Relaxed structures: Cu2Se

The amount of As in Cu2Se was varied, by putting it in place of one Se atom in cells of 48, 24 and 12 atoms. In each cell the atoms and the lattice relaxed.

Cu2Se (Cmcm), relaxed in PBEsol+D3(BJ) (VASP):
{"group": "Cmcm", "cell": {"a": 3.97, "b": 7.336, "c": 6.517}, "sites": [["Cu", "4b", 0, 0.5, 0], ["Cu", "4c", 0, 0.0404, 0.75], ["Se", "4c", 0, 0.2814, 0.25]]}

As substituting for Se in Cu2Se (Cmcm), 6.25% As, relaxed in r2SCAN (our DFT code):
{"group": "Fmm2", "cell": {"a": 14.298, "b": 16.013, "c": 14.929}, "sites": [["As", "4a", 0, 0, 0.6507], ["Cu", "4a", 0, 0, 0.496], ["Cu", "4a", 0, 0, 0.9928], ["Cu", "8b", 0.25, 0.25, 0.0059], ["Cu", "8c", 0, 0.1219, 0.7407], ["Cu", "8c", 0, 0.1249, 0.2443], ["Cu", "8c", 0, 0.2499, 0.4942], ["Cu", "8d", 0.1242, 0, 0.7477], ["Cu", "8d", 0.1251, 0, 0.2504], ["Cu", "8d", 0.2491, 0, 0.0059], ["Cu", "16e", 0.1224, 0.1222, 0.5044], ["Cu", "16e", 0.1242, 0.126, 0.9993], ["Cu", "16e", 0.1247, 0.2496, 0.2503], ["Cu", "16e", 0.2485, 0.1246, 0.756], ["Se", "4a", 0, 0, 0.1542], ["Se", "8b", 0.25, 0.25, 0.3456], ["Se", "8c", 0, 0.1251, 0.4044], ["Se", "8c", 0, 0.1255, 0.9028], ["Se", "8c", 0, 0.2499, 0.1543], ["Se", "8d", 0.2496, 0, 0.8459], ["Se", "16e", 0.2485, 0.1252, 0.0955]]}

As substituting for Se in Cu2Se (Cmcm), 6.25% As, relaxed in PBE (our DFT code):
{"group": "Fmm2", "cell": {"a": 14.519, "b": 16.223, "c": 15.078}, "sites": [["As", "4a", 0, 0, 0.6516], ["Cu", "4a", 0, 0, 0.4963], ["Cu", "4a", 0, 0, 0.9929], ["Cu", "8b", 0.25, 0.25, 0.0061], ["Cu", "8c", 0, 0.122, 0.7408], ["Cu", "8c", 0, 0.1251, 0.2442], ["Cu", "8c", 0, 0.2497, 0.4941], ["Cu", "8d", 0.1244, 0, 0.7474], ["Cu", "8d", 0.1248, 0, 0.2509], ["Cu", "8d", 0.2493, 0, 0.0058], ["Cu", "16e", 0.1229, 0.1225, 0.5036], ["Cu", "16e", 0.1241, 0.126, 0.9998], ["Cu", "16e", 0.1247, 0.2497, 0.2503], ["Cu", "16e", 0.2484, 0.1247, 0.756], ["Se", "4a", 0, 0, 0.1555], ["Se", "8b", 0.25, 0.25, 0.3446], ["Se", "8c", 0, 0.125, 0.4054], ["Se", "8c", 0, 0.1254, 0.9042], ["Se", "8c", 0, 0.2499, 0.6553], ["Se", "8d", 0.2496, 0, 0.8448], ["Se", "16e", 0.2489, 0.1251, 0.0944]]}

As substituting for Se in Cu2Se (Cmcm), 12.5% As, relaxed in r2SCAN (our DFT code):
{"group": "Fmm2", "cell": {"a": 7.945, "b": 14.36, "c": 14.958}, "sites": [["As", "4a", 0, 0, 0.0264], ["Cu", "4a", 0, 0, 0.37], ["Cu", "4a", 0, 0, 0.8722], ["Cu", "8b", 0.25, 0.25, 0.1294], ["Cu", "8c", 0, 0.1244, 0.6262], ["Cu", "8c", 0, 0.1244, 0.1225], ["Cu", "8c", 0, 0.2477, 0.3793], ["Cu", "8d", 0.2438, 0, 0.118], ["Cu", "16e", 0.2439, 0.1222, 0.8782], ["Se", "4a", 0, 0, 0.5304], ["Se", "8b", 0.25, 0.25, 0.4696], ["Se", "8c", 0, 0.2495, 0.22], ["Se", "8d", 0.2495, 0, 0.779]]}

As substituting for Se in Cu2Se (Cmcm), 12.5% As, relaxed in PBE (our DFT code):
{"group": "Fmm2", "cell": {"a": 8.05, "b": 14.579, "c": 15.107}, "sites": [["As", "4a", 0, 0, 0.7774], ["Cu", "4a", 0, 0, 0.1198], ["Cu", "4a", 0, 0, 0.6227], ["Cu", "8b", 0.25, 0.25, 0.3794], ["Cu", "8c", 0, 0.1242, 0.3763], ["Cu", "8c", 0, 0.1245, 0.8725], ["Cu", "8c", 0, 0.2487, 0.1292], ["Cu", "8d", 0.244, 0, 0.8681], ["Cu", "16e", 0.2449, 0.1225, 0.628], ["Se", "4a", 0, 0, 0.2813], ["Se", "8b", 0.25, 0.25, 0.2186], ["Se", "8c", 0, 0.2497, 0.969], ["Se", "8d", 0.2493, 0, 0.5303]]}

As substituting for Se in Cu2Se (Cmcm), 25% As, relaxed in r2SCAN (our DFT code):
12
Lattice="-2.1997 0 -3.2533 -4.1966 0 0.4672 0 14.4126 0" pbc="T T T"
Cu -2.238 5.332 -3.227
Cu -2.238 12.684 -3.227
As -4.085 1.802 -1.979
Se -4.113 9.008 -1.96
Cu -1.173 0.097 -1.577
Cu -1.173 3.506 -1.577
Cu -5.268 7.186 -1.178
Cu -5.268 10.83 -1.178
Se -2.271 5.416 -0.835
Se -2.271 12.6 -0.835
Cu -4.133 1.802 0.424
Cu -4.146 9.008 0.433

As substituting for Se in Cu2Se (Cmcm), 25% As, relaxed in PBE (our DFT code):
12
Lattice="-2.2272 0 -3.294 -4.245 0 0.4702 0 14.6249 0" pbc="T T T"
Cu -2.263 5.405 -3.27
Cu -2.263 12.876 -3.27
As -4.125 1.828 -2.011
Se -4.195 9.141 -1.964
Cu -1.165 0.093 -1.612
Cu -1.165 3.564 -1.612
Cu -5.35 7.293 -1.183
Cu -5.35 10.988 -1.183
Se -2.286 5.481 -0.855
Se -2.286 12.8 -0.855
Cu -4.169 1.828 0.419
Cu -4.216 9.141 0.451
